Relaxed structures: KSrVO4

Biaxial strain was applied to KSrVO4 in the (100) plane. Positive strain is tensile. The atoms and the rest of the lattice relaxed, so that the only stress is the imposed one.

KSrVO4 (Pnma), -3% biaxial strain in the (100) plane, relaxed in PBE (VASP):
{"group": "Pnma", "cell": {"a": 7.678, "b": 5.751, "c": 9.777}, "sites": [["K", "4c", 0.1576, 0.25, 0.9228], ["O", "4c", 0.0042, 0.25, 0.5673], ["O", "4c", 0.1804, 0.75, 0.9245], ["O", "8d", 0.2111, 0.5037, 0.1722], ["Sr", "4c", 0.0021, 0.75, 0.6974], ["V", "4c", 0.2263, 0.25, 0.585]]}

KSrVO4 (Pnma), -1.5% biaxial strain in the (100) plane, relaxed in PBE (VASP):
{"group": "Pnma", "cell": {"a": 7.602, "b": 5.84, "c": 9.928}, "sites": [["K", "4c", 0.1575, 0.25, 0.9236], ["O", "4c", 0.0014, 0.25, 0.5624], ["O", "4c", 0.1787, 0.75, 0.9271], ["O", "8d", 0.2153, 0.5066, 0.1723], ["Sr", "4c", 0.0006, 0.25, 0.3007], ["V", "4c", 0.2242, 0.25, 0.5847]]}

KSrVO4 (Pnma), +1.5% biaxial strain in the (100) plane, relaxed in PBE (VASP):
{"group": "Pnma", "cell": {"a": 7.475, "b": 6.018, "c": 10.23}, "sites": [["K", "4c", 0.1563, 0.25, 0.9235], ["O", "4c", 0.003, 0.75, 0.4464], ["O", "4c", 0.1758, 0.75, 0.9318], ["O", "8d", 0.2234, 0.5122, 0.172], ["Sr", "4c", 0.0062, 0.25, 0.2982], ["V", "4c", 0.2204, 0.25, 0.584]]}

KSrVO4 (Pnma), +3% biaxial strain in the (100) plane, relaxed in PBE (VASP):
{"group": "Pnma", "cell": {"a": 7.42, "b": 6.107, "c": 10.382}, "sites": [["K", "4c", 0.155, 0.25, 0.9224], ["O", "4c", 0.0053, 0.75, 0.4502], ["O", "4c", 0.1749, 0.75, 0.9342], ["O", "8d", 0.2275, 0.515, 0.1719], ["Sr", "4c", 0.009, 0.25, 0.2978], ["V", "4c", 0.2183, 0.25, 0.5837]]}

KSrVO4 (Pnma), +3% biaxial strain in the (100) plane, other dimensions held, relaxed in PBE (VASP):
{"group": "Pnma", "cell": {"a": 7.534, "b": 6.107, "c": 10.382}, "sites": [["K", "4c", 0.1591, 0.25, 0.925], ["O", "4c", 0.0017, 0.75, 0.4511], ["O", "4c", 0.1733, 0.75, 0.9366], ["O", "8d", 0.2303, 0.5146, 0.1734], ["Sr", "4c", 0.0107, 0.25, 0.2977], ["V", "4c", 0.2184, 0.25, 0.5849]]}
